Crystal record: Ta3As (I-4)

The starting structure is a calculated one from the Alexandria database (agm003296610).

How was it computed?
Structure relaxed by r2SCAN in our DFT code. Also run on that structure: the hybrid HSE06 (our DFT code). Relaxed separately: PBEsol (our DFT code) and the machine-learned potential PET-MAD-S 1.6.

Computing times, on virtual CPUs of a shared AMD EPYC server
Method | k-points | One run
r2SCAN (our DFT code) | 7×7×7 | 2.4 min on 4 CPUs
r2SCAN (VASP) | 7×7×7 | not given
PBEsol (our DFT code) | 7×7×7 | 36 s on 8 CPUs
r2SCAN+SOC (our DFT code) | 7×7×7 | 3.9 min on 6 CPUs
HSE06 (our DFT code) | 7×7×7 | 3 min on 16 CPUs
PET-MAD-S 1.6 | n/a | under 1 s on 1 CPU
One run is the wall time to compute the 16-atom cell from scratch, at fixed geometry with those k-points, plus any analysis of its bands, orbitals and charges, which differs between methods.

HSE06 tends to make a metal's bands too wide and its moments too large, so a GGA is often nearer to measurement. The density of states is a broadened average over interpolated bands, and can be 20% or more from the value at the Fermi level itself.

What does the calculation predict?
Property | Method and value
Formation energy (eV/atom) | r2SCAN gives −0.381, PBEsol gives −0.361, PET-MAD-S 1.6 gives −0.384
Volume per atom (Å³) | r2SCAN gives 17.12, PBEsol gives 16.84, PET-MAD-S 1.6 gives 17.09
Bulk modulus (GPa) | PET-MAD-S 1.6 gives 190
Density of states within 0.4 eV of E_F (states/eV per atom) | r2SCAN gives 0.54, HSE06 gives 0.42, PBEsol gives 0.61
Highest phonon at Γ (cm⁻¹) | PBEsol gives 280, PET-MAD-S 1.6 gives 270

It has no band gap in r2SCAN, and the states at the Fermi level are mainly Ta d. It has none in HSE06 either.

What is known of its stability?
At 0 K, PBEsol finds no imaginary vibration at the zone centre.

Where are the atoms?
data_Ta3As
_symmetry_space_group_name_H-M 'I-4'
_symmetry_Int_Tables_number 82
_cell_length_a 10.343
_cell_length_b 10.343
_cell_length_c 5.121
_cell_angle_alpha 90
_cell_angle_beta 90
_cell_angle_gamma 90
loop_
_atom_site_label
_atom_site_fract_x
_atom_site_fract_y
_atom_site_fract_z
As1 0.2092 0.0256 0.2602
Ta1 0.1444 0.0143 0.7608
Ta2 0.0849 0.4032 0.016
Ta3 0.216 0.6904 0.0032